Computed properties of Co2PdSn4 (R-3m)

Co2PdSn4 was built from Co2AgSn4 (R-3m) by replacing Ag by Pd.

Our DFT code relaxed the cell in r2SCAN, with our DFT code's soft PAW datasets, plane waves to 500 eV, Gaussian smearing of 0.1 eV. A copy was also relaxed with the hybrid HSE06 (our DFT code), PBEsol (our DFT code) and the machine-learned potential MACE-MPA-0.

Computing times, on virtual CPUs of a shared AMD EPYC server
Method | k-points | One run
r2SCAN (our DFT code) | 10×10×10 | 1.7 min on 1 CPU
PBEsol (our DFT code) | 10×10×10 | 58 s on 1 CPU
r2SCAN-L (VASP) | 10×10×10 | not given
r2SCAN+rVV10 (our DFT code) | 10×10×10 | 70 s on 1 CPU
HSE06 (our DFT code) | 8×8×8 | 84 s on 8 CPUs
MACE-MPA-0 | n/a | under 1 s on 1 CPU
One run is the wall time to compute the 7-atom cell from scratch, at fixed geometry with those k-points, plus any analysis of its bands, orbitals and charges, which differs between methods.

The properties listed below are for a state with no moment on Co. HSE06 tends to make a metal's bands too wide and its moments too large, so a GGA is often nearer to measurement. The density of states is a broadened average over interpolated bands, and can be 20% or more from the value at the Fermi level itself.

The crystal is trigonal, R-3m (No. 166, hexagonal axes), with a = 4.081 Å, c = 27.363 Å. Its sites are Co 6c (0, 0, 0.0981); Pd 3a (0, 0, 0); Sn 6c (0, 0, 0.1990), 6c (0, 0, 0.3860).

Property | r2SCAN | HSE06 | PBEsol | MACE-MPA-0
Formation energy (eV/atom) | −0.060 | −0.026 | −0.217 | −0.163
Volume per atom (Å³) | 18.79 | 18.57 | 18.49 | 19.39
Bulk modulus (GPa) | n/a | n/a | 121 | 99
Density of states at E_F (states/eV per atom) | 0.57 | 0.40 | 0.59 | n/a
Shear modulus (GPa) | n/a | n/a | 51 | 39
Debye temperature from elasticity (K) | n/a | n/a | 300 | 266
Highest phonon at Γ (cm⁻¹) | 213 | 222 | 216 | 200

It has no band gap in r2SCAN. It has none in HSE06 either. Local-orbital BLYP in the program SIESTA disagrees on the volume per atom, giving 20.94 Å³.

At 0 K, r2SCAN finds no imaginary vibration at the zone centre.